Orthorhombic Ti3ZrNb2GeSi2 from first principles

Ti3ZrNb2GeSi2 was built from Ti3Nb3GeSi2 (P-62m) by replacing 33.3% of the Nb by Ta in an ordered pattern, then replacing Ta by Zr.

How was it computed?
We optimised the atoms and lattice with plane-wave r2SCAN in our DFT code, keeping the symmetry. We then ran the hybrid HSE06 (our DFT code) on the result. For comparison we relaxed it with PBEsol (our DFT code) and the machine-learned potential PET-MAD-S 1.6.

Computing times, on virtual CPUs of a shared AMD EPYC server
Method | k-points | One run
r2SCAN (our DFT code) | 5×5×9 | 62 s on 1 CPU
r2SCAN (VASP) | 5×5×9 | not given
PBEsol (our DFT code) | 5×5×9 | 52 s on 1 CPU
mTASK (VASP) | 5×5×9 | not given
HSE06 (our DFT code) | 5×5×9 | 82 s on 4 CPUs
HSE03 (our DFT code) | 5×5×9 | 79 s on 4 CPUs
PET-MAD-S 1.6 | n/a | under 1 s on 1 CPU
One run is the wall time to compute the 9-atom cell from scratch, at fixed geometry with those k-points, plus any analysis of its bands, orbitals and charges, which differs between methods.

HSE06 tends to make a metal's bands too wide and its moments too large, so a GGA is often nearer to measurement. The density of states is a broadened average over interpolated bands, and can be 20% or more from the value at the Fermi level itself.

Where are the atoms?
data_Ti3ZrNb2GeSi2
_symmetry_space_group_name_H-M 'Amm2'
_symmetry_Int_Tables_number 38
_cell_length_a 3.611
_cell_length_b 11.991
_cell_length_c 6.884
_cell_angle_alpha 90
_cell_angle_beta 90
_cell_angle_gamma 90
loop_
_atom_site_label
_atom_site_fract_x
_atom_site_fract_y
_atom_site_fract_z
Si1 0 0.1697 0.498
Ti1 0 0 0.2569
Ti2 0 0.3713 0.3728
Ge1 0.5 0 0.0041
Zr1 0.5 0 0.5875
Nb1 0.5 0.2067 0.2051

What is known of its stability?
At 0 K, PET-MAD-S 1.6 finds no imaginary vibration in a supercell of 72 atoms.

What does the calculation predict?
Method | Formation energy (eV/atom) | Volume per atom (Å³) | Bulk modulus (GPa) | Density of states at E_F (states/eV per atom)
r2SCAN | −0.747 | 16.56 | n/a | 0.37
HSE06 | n/a | n/a | n/a | 0.24
PBEsol | −0.748 | 16.20 | n/a | 0.42
PET-MAD-S 1.6 | −0.733 | 16.60 | 148 | n/a

It has no band gap in r2SCAN, and the states at the Fermi level are mainly Ti d and Nb d. It has none in HSE06 or HSE03 either.